Relaxed structures: BaSF

In BaSF, every F atom was replaced by Cl or Br. Each began in the structure of BaSF, and the atoms and the lattice relaxed within its symmetry.

BaSCl (C2/m), unstable to distortion according to a learned potential, relaxed in PBEsol (VASP):
{"group": "C2/m", "cell": {"a": 6.675, "b": 6.558, "c": 7.884, "beta": 101.25}, "sites": [["Ba", "4i", 0.2108, 0, 0.75], ["Cl", "4g", 0, 0.2421, 0], ["S", "4i", 0.1212, 0.5, 0.609]]}

BaSCl (C2/m), unstable to distortion according to a learned potential, relaxed in WC (GPAW):
{"group": "C2/m", "cell": {"a": 6.698, "b": 6.568, "c": 7.922, "beta": 101.34}, "sites": [["Ba", "4i", 0.2097, 0, 0.7497], ["Cl", "4g", 0, 0.2421, 0], ["S", "4i", 0.1213, 0.5, 0.6094]]}

BaSCl (C2/m), unstable to distortion according to a learned potential, relaxed in LDA (SIESTA):
{"group": "C2/m", "cell": {"a": 6.503, "b": 6.481, "c": 7.843, "beta": 103.14}, "sites": [["Ba", "4i", 0.1988, 0, 0.7455], ["Cl", "4g", 0, 0.2415, 0], ["S", "4i", 0.1264, 0.5, 0.6153]]}

BaSBr (C2/m), unstable to distortion according to a learned potential, relaxed in PBEsol (VASP):
{"group": "C2/m", "cell": {"a": 7.141, "b": 6.813, "c": 7.998, "beta": 98.43}, "sites": [["Ba", "4i", 0.2278, 0, 0.7441], ["Br", "4g", 0, 0.2423, 0], ["S", "4i", 0.1117, 0.5, 0.6032]]}

BaSBr (C2/m), unstable to distortion according to a learned potential, relaxed in r2SCAN (VASP):
{"group": "C2/m", "cell": {"a": 7.264, "b": 6.961, "c": 8.136, "beta": 98.21}, "sites": [["Ba", "4i", 0.2304, 0, 0.746], ["Br", "4g", 0, 0.2419, 0], ["S", "4i", 0.1109, 0.5, 0.6005]]}

BaSBr (C2/m), unstable to distortion according to a learned potential, relaxed in WC (GPAW):
{"group": "C2/m", "cell": {"a": 7.178, "b": 6.824, "c": 8.035, "beta": 98.39}, "sites": [["Ba", "4i", 0.2273, 0, 0.744], ["Br", "4g", 0, 0.2424, 0], ["S", "4i", 0.1117, 0.5, 0.6034]]}

BaSBr (C2/m), unstable to distortion according to a learned potential, relaxed in LDA (SIESTA):
{"group": "C2/m", "cell": {"a": 6.852, "b": 6.685, "c": 7.947, "beta": 101.61}, "sites": [["Ba", "4i", 0.2092, 0, 0.7361], ["Br", "4g", 0, 0.242, 0], ["S", "4i", 0.1191, 0.5, 0.6119]]}
